Relaxed structures: PbCl2

Biaxial strain was applied to PbCl2 in the (001) plane. Positive strain is tensile. The atoms and the rest of the lattice relaxed, so that the only stress is the imposed one.

PbCl2 (Pnma), +1.5% biaxial strain in the (001) plane, relaxed in r2SCAN (VASP):
{"group": "Pnma", "cell": {"a": 7.774, "b": 4.618, "c": 9.044}, "sites": [["Cl", "4c", 0.0153, 0.75, 0.6582], ["Cl", "4c", 0.1418, 0.75, 0.0769], ["Pb", "4c", 0.2358, 0.75, 0.4119]]}

PbCl2 (Pnma), +1.5% biaxial strain in the (001) plane, relaxed in PBEsol (VASP):
{"group": "Pnma", "cell": {"a": 7.652, "b": 4.553, "c": 8.949}, "sites": [["Cl", "4c", 0.0145, 0.75, 0.6589], ["Cl", "4c", 0.141, 0.75, 0.0777], ["Pb", "4c", 0.2358, 0.75, 0.4085]]}

PbCl2 (Pnma), +3% biaxial strain in the (001) plane, relaxed in r2SCAN (VASP):
{"group": "Pnma", "cell": {"a": 7.889, "b": 4.686, "c": 8.926}, "sites": [["Cl", "4c", 0.0134, 0.75, 0.6581], ["Cl", "4c", 0.142, 0.75, 0.076], ["Pb", "4c", 0.2347, 0.75, 0.4143]]}

PbCl2 (Pnma), +3% biaxial strain in the (001) plane, relaxed in PBEsol (VASP):
{"group": "Pnma", "cell": {"a": 7.765, "b": 4.62, "c": 8.835}, "sites": [["Cl", "4c", 0.0116, 0.75, 0.6586], ["Cl", "4c", 0.1408, 0.75, 0.077], ["Pb", "4c", 0.2344, 0.75, 0.4112]]}

PbCl2 (Pnma), +4.5% biaxial strain in the (001) plane, relaxed in r2SCAN (VASP):
{"group": "Pnma", "cell": {"a": 8.004, "b": 4.754, "c": 8.808}, "sites": [["Cl", "4c", 0.0111, 0.75, 0.6579], ["Cl", "4c", 0.1427, 0.75, 0.0755], ["Pb", "4c", 0.2335, 0.75, 0.4166]]}

PbCl2 (Pnma), +4.5% biaxial strain in the (001) plane, relaxed in PBEsol (VASP):
{"group": "Pnma", "cell": {"a": 7.878, "b": 4.687, "c": 8.72}, "sites": [["Cl", "4c", 0.0084, 0.75, 0.6582], ["Cl", "4c", 0.1411, 0.75, 0.0767], ["Pb", "4c", 0.2332, 0.75, 0.4138]]}

PbCl2 (Pnma), +4.5% biaxial strain in the (001) plane, other dimensions held, relaxed in r2SCAN (VASP):
{"group": "Pnma", "cell": {"a": 8.004, "b": 4.754, "c": 9.162}, "sites": [["Cl", "4c", 0.0078, 0.75, 0.6532], ["Cl", "4c", 0.1438, 0.75, 0.0791], ["Pb", "4c", 0.2326, 0.75, 0.4244]]}

PbCl2 (Pnma), +4.5% biaxial strain in the (001) plane, other dimensions held, relaxed in PBEsol (VASP):
{"group": "Pnma", "cell": {"a": 7.878, "b": 4.687, "c": 9.066}, "sites": [["Cl", "4c", 0.0042, 0.75, 0.6529], ["Cl", "4c", 0.1424, 0.75, 0.0821], ["Pb", "4c", 0.2325, 0.75, 0.4214]]}
